Relaxed structures: DyCuPb

The Dy and Pb atoms of DyCuPb were arranged in different patterns on the sites that they share. All patterns used one cell of 12 atoms with 8 of these sites, and the atoms and the lattice relaxed.

DyCuPb (P42/mmc), spin-polarized, relaxed in PBEsol:
{"group": "P4_2/mmc", "cell": {"a": 4.565, "c": 7.085}, "sites": [["Cu", "2c", 0, 0.5, 0], ["Dy", "2e", 0, 0, 0.25], ["Pb", "2f", 0.5, 0.5, 0.25]]}

DyCuPb (P42/mmc), spin-polarized, relaxed in r2SCAN:
{"group": "P4_2/mmc", "cell": {"a": 4.606, "c": 7.219}, "sites": [["Cu", "2c", 0, 0.5, 0], ["Dy", "2e", 0, 0, 0.25], ["Pb", "2f", 0.5, 0.5, 0.25]]}

DyCuPb (P4/nmm), spin-polarized, relaxed in PBEsol:
{"group": "P4/nmm", "origin": 2, "cell": {"a": 4.783, "c": 6.488}, "sites": [["Cu", "2c", 0.25, 0.25, 0.2464], ["Dy", "2a", 0.25, 0.75, 0], ["Pb", "2b", 0.25, 0.75, 0.5]]}

DyCuPb (P4/nmm), spin-polarized, relaxed in r2SCAN:
{"group": "P4/nmm", "origin": 2, "cell": {"a": 4.861, "c": 6.505}, "sites": [["Cu", "2c", 0.25, 0.25, 0.2422], ["Dy", "2a", 0.25, 0.75, 0], ["Pb", "2b", 0.25, 0.75, 0.5]]}
